Relaxed structures: SiGe

In SiGe, one Ge atom in 16 was replaced by N or Sb. All runs used one cell of 32 atoms, in which the atoms and the lattice relaxed.

SiGe (Pnma), relaxed in PBE (GPAW):
{"group": "Pnma", "cell": {"a": 6.53, "b": 3.946, "c": 6.845}, "sites": [["Ge", "4c", 0.0678, 0.75, 0.9132], ["Si", "4c", 0.0583, 0.25, 0.4201]]}

N substituting for Ge in SiGe (Pnma), 1 in 16, spin-polarized, relaxed in PBE (GPAW):
32
Lattice="-6.4569 0 -6.7762 6.4017 0 -6.7237 6.4293 -7.8105 0.0262" pbc="T T T"
Ge 0.232 -0.793 -13.081
Si 5.99 -4.966 -10.69
Ge 3.565 -4.917 -10.656
Si -0.439 -0.892 -10.717
Si 0.315 -2.879 -9.637
Ge 2.594 -6.834 -9.451
Si 6.848 -6.834 -9.529
Ge 9.284 -6.834 -9.456
Ge 2.729 -2.91 -9.539
Si 3.589 -6.834 -7.277
Ge 5.994 -6.834 -7.293
Si 10.399 -6.834 -7.292
Si 3.532 -2.959 -7.273
Ge 5.961 -2.966 -7.316
Si -2.898 -2.899 -7.299
Ge -0.468 -2.892 -7.342
Ge 0.259 -5.065 -6.331
Si -3.708 -0.933 -6.259
Si 2.721 -4.924 -6.233
Si 9.393 -4.938 -6.198
Si 2.964 -0.92 -6.224
Ge 6.945 -4.926 -6.072
Ge 0.516 -0.932 -6.099
Ge 3.619 -4.884 -3.994
Ge -2.81 -0.974 -4.02
Ge 3.592 -0.941 -3.906
Si 6.036 -4.924 -3.796
Si -0.393 -0.934 -3.822
Si 0.343 -2.978 -2.887
Ge 2.757 -2.948 -2.789
Si 6.597 -6.834 -2.445
N 5.928 -6.834 -0.657

Sb substituting for Ge in SiGe (Pnma), 1 in 16, relaxed in PBE (GPAW):
32
Lattice="-6.5515 0 -6.8816 6.5543 0 -6.8843 6.5529 -7.9541 -0.0013" pbc="T T T"
Ge 0.507 -1.138 -13.084
Ge 3.723 -4.962 -10.926
Si 6.165 -4.959 -10.836
Si -0.388 -1.006 -10.835
Si 6.924 -6.96 -9.78
Ge 9.369 -6.96 -9.76
Si 0.393 -2.992 -9.772
Ge 2.872 -6.96 -9.741
Ge 2.838 -2.985 -9.727
Ge 6.103 -6.96 -7.486
Ge -0.454 -2.963 -7.499
Ge 6.099 -3.003 -7.501
Si 3.65 -6.96 -7.432
Si 10.058 -6.96 -7.433
Si -2.894 -2.99 -7.436
Si 3.658 -2.976 -7.437
Si 2.938 -4.961 -6.331
Ge 6.98 -4.972 -6.299
Si 9.426 -4.95 -6.327
Si -3.615 -1.005 -6.329
Ge 0.428 -0.994 -6.297
Si 2.874 -1.016 -6.326
Ge 0.505 -4.828 -6.201
Ge 3.724 -4.965 -4.03
Si 6.167 -4.949 -4.01
Ge -2.829 -1.001 -4.028
Si -0.385 -1.016 -4.009
Ge 3.721 -1.004 -4.043
Si 6.989 -6.96 -3.04
Si 0.392 -2.974 -2.889
Ge 2.837 -2.98 -2.844
Sb 6.117 -6.96 -0.586
